Crystal record: NaICl2 (R-3m)

NaICl2 was built from CsICl2 (R-3m) by replacing Cs by Na.

How was it computed?
LDA: plane-wave DFT (VASP), gave the structure
G0W0@LDA: many-body GW (ABINIT), at the LDA geometry
SCAN: meta-GGA DFT (GPAW), relaxed for itself

Computing times, on virtual CPUs of a shared server
Method | k-points | One run
LDA (VASP) | 6×6×6 | not given
SCAN (GPAW) | 6×6×6 | 89 s on 2 CPUs
HSE06@PBE (GPAW) | 3×3×3 | 25 s on 1 CPU
G0W0@LDA (ABINIT) | 3×3×3 | not given
One run is the wall time to compute the 4-atom cell from scratch, at fixed geometry with those k-points, plus any analysis of its bands, orbitals and charges, which differs between methods.

The cell's proportions changed by 24% as it relaxed. A machine-learned potential finds that this structure, once disturbed, distorts and gains at least 119 meV per atom. The G0W0@LDA k-mesh misses a band edge, which was reached by a step of 0.28 eV along the LDA bands. Spin-orbit coupling is left out of the properties listed below, though the crystal holds I. The formation energy's elemental references include the I2 molecule. In LDA, the conduction edge lies off the points of symmetry and was only roughly located, which at times puts the electron mass 10% or more off.

Where are the atoms?
The crystal is trigonal, R-3m (No. 166, hexagonal axes), with a = 5.347 Å, c = 13.221 Å. Its sites are Cl 6c (0, 0, 0.3080); I 3b (0, 0, 1/2); Na 3a (0, 0, 0).

What does the calculation predict?
Property | Method and value
Band gap (eV) | LDA gives 1.94, G0W0@LDA gives 3.77, SCAN gives 2.36
Formation energy (eV/atom) | LDA gives −1.091, SCAN gives −1.059
Volume per atom (Å³) | LDA gives 27.28, SCAN gives 30.14
Harmonic-mean electron mass (m_e) | LDA gives 0.784, SCAN gives 1.069
Harmonic-mean hole mass (m_e) | LDA gives 1.31, SCAN gives 1.57
Mean electronic permittivity | LDA gives 4.09

In LDA the gap is indirect; the valence edge is mainly I p and Cl p; the conduction edge is mainly I p and Cl p. The machine-learned potential MACE-MPA-0 has no result, as its cell changes shape by over a third as it relaxes.

What is known of its stability?
At 0 K, LDA finds it unstable against strain.